Hexagonal Hf4AuGeC2 from first principles

The starting structure is a calculated one from the Open Quantum Materials Database.

Method
We optimised the atoms and lattice with plane-wave r2SCAN in our DFT code, keeping the symmetry. For comparison we relaxed it with PBEsol (our DFT code).

Computing times, on virtual CPUs of a shared AMD EPYC server
Method | k-points | One run
r2SCAN (our DFT code) | 13×13×3 | 95 s on 1 CPU
PBEsol (our DFT code) | 13×13×3 | 55 s on 1 CPU
OFR2 (VASP) | 13×13×3 | not given
rSCAN (VASP) | 13×13×3 | not given
HSE06 (our DFT code) | 11×11×3 | 58 s on 8 CPUs
HSE12s (our DFT code) | 11×11×3 | 72 s on 8 CPUs
One run is the wall time to compute the 8-atom cell from scratch, at fixed geometry with those k-points, plus any analysis of its bands, orbitals and charges, which differs between methods.

The formation energy's elemental references include diamond-cubic C. The resistivity is only the part that phonons cause in a perfect, ordered crystal, by the Boltzmann equation with harmonic phonons and no thermal expansion. In tests, half of 74 compounds measured 1.1 to 2 times r2SCAN's value, or 1.2 to 2.1 times PBEsol's, in part from their defects. A quarter measured more, carbides often several times as much, and a few about a third less than was computed. Spin-orbit coupling is left out, and can matter with Au or Hf: in tests with Ta, W, Re, Ir and Pt, leaving it out put the resistivity 4 to 36% low. The mean over directions is the inverse of the mean conductivity, and is near a polycrystal's value.

Structure
data_Hf4AuGeC2
_symmetry_space_group_name_H-M 'P-6m2'
_symmetry_Int_Tables_number 187
_cell_length_a 3.293
_cell_length_b 3.293
_cell_length_c 13.723
_cell_angle_alpha 90
_cell_angle_beta 90
_cell_angle_gamma 120
loop_
_atom_site_label
_atom_site_fract_x
_atom_site_fract_y
_atom_site_fract_z
C1 0.3333 0.6667 0.2554
Ge1 0 0 0.5
Hf1 0.6667 0.3333 0.3457
Hf2 0 0 0.1617
Au1 0.6667 0.3333 0

Properties
Formation energy (eV/atom): r2SCAN gives −0.871, PBEsol gives −0.826
Volume per atom (Å³): r2SCAN gives 16.11, PBEsol gives 15.76
Resistivity from phonons at 300 K (mean over directions), in μΩ cm: r2SCAN gives 39.9, PBEsol gives 31.0
Bulk modulus (GPa): PBEsol gives 170

It has no band gap in r2SCAN, and the states at the Fermi level are mainly Hf d. It has none in HSE06 or HSE12s either.

Stability
At 0 K, r2SCAN finds no imaginary vibration in a supercell of 400 atoms.